Relaxed structures: Ti2GeSi3

In Ti2GeSi3, every Ti atom was replaced by V, Zr or Hf. Each began in the structure of Ti2GeSi3, and the atoms and the lattice relaxed within its symmetry.

Ti2GeSi3 (C2), relaxed in LDA (VASP):
{"group": "C2", "cell": {"a": 4.795, "b": 8.234, "c": 4.884, "beta": 119.35}, "sites": [["Ge", "2a", 0, 0.1667, 0], ["Si", "2a", 0, 0.8362, 0], ["Si", "2b", 0, 0.5821, 0.5], ["Si", "2b", 0, 0.9137, 0.5], ["Ti", "2a", 0, 0.5002, 0], ["Ti", "2b", 0, 0.2511, 0.5]]}

V2GeSi3 (C2), relaxed in PBEsol (GPAW):
{"group": "C2", "cell": {"a": 4.579, "b": 8.061, "c": 4.799, "beta": 118.36}, "sites": [["Ge", "2a", 0, 0.1638, 0], ["Si", "2a", 0, 0.8395, 0], ["Si", "2b", 0, 0.5857, 0.5], ["Si", "2b", 0, 0.9099, 0.5], ["V", "2a", 0, 0.499, 0], ["V", "2b", 0, 0.2521, 0.5]]}

Zr2GeSi3 (C2), relaxed in r2SCAN (VASP):
{"group": "C2", "cell": {"a": 5.144, "b": 8.77, "c": 5.186, "beta": 119.6}, "sites": [["Ge", "2a", 0, 0.1557, 0], ["Si", "2a", 0, 0.8455, 0], ["Si", "2b", 0, 0.5952, 0.5], ["Si", "2b", 0, 0.9026, 0.5], ["Zr", "2a", 0, 0.4995, 0], ["Zr", "2b", 0, 0.2515, 0.5]]}

Hf2GeSi3 (C2), relaxed in r2SCAN (VASP):
{"group": "C2", "cell": {"a": 5.073, "b": 8.676, "c": 5.127, "beta": 119.51}, "sites": [["Ge", "2a", 0, 0.1568, 0], ["Hf", "2a", 0, 0.4996, 0], ["Hf", "2b", 0, 0.2515, 0.5], ["Si", "2a", 0, 0.8444, 0], ["Si", "2b", 0, 0.5938, 0.5], ["Si", "2b", 0, 0.9039, 0.5]]}

Hf2GeSi3 (C2), relaxed in LDA (VASP):
{"group": "C2", "cell": {"a": 5.021, "b": 8.559, "c": 5.09, "beta": 119.47}, "sites": [["Ge", "2a", 0, 0.1593, 0], ["Hf", "2a", 0, 0.4998, 0], ["Hf", "2b", 0, 0.2513, 0.5], ["Si", "2a", 0, 0.842, 0], ["Si", "2b", 0, 0.5907, 0.5], ["Si", "2b", 0, 0.9068, 0.5]]}

Zr2GeSi3 (C2), held on the lattice of Ti2GeSi3, relaxed in r2SCAN (VASP):
{"group": "C2", "cell": {"a": 4.843, "b": 8.338, "c": 4.928, "beta": 119.38}, "sites": [["Ge", "2a", 0, 0.158, 0], ["Si", "2a", 0, 0.8433, 0], ["Si", "2b", 0, 0.5921, 0.5], ["Si", "2b", 0, 0.9057, 0.5], ["Zr", "2a", 0, 0.4998, 0], ["Zr", "2b", 0, 0.2511, 0.5]]}

Zr2GeSi3 (C2), held on the lattice of Ti2GeSi3, relaxed in PBEsol (GPAW):
{"group": "C2", "cell": {"a": 4.822, "b": 8.278, "c": 4.916, "beta": 119.31}, "sites": [["Ge", "2a", 0, 0.1598, 0], ["Si", "2a", 0, 0.8417, 0], ["Si", "2b", 0, 0.5902, 0.5], ["Si", "2b", 0, 0.9074, 0.5], ["Zr", "2a", 0, 0.5, 0], ["Zr", "2b", 0, 0.251, 0.5]]}
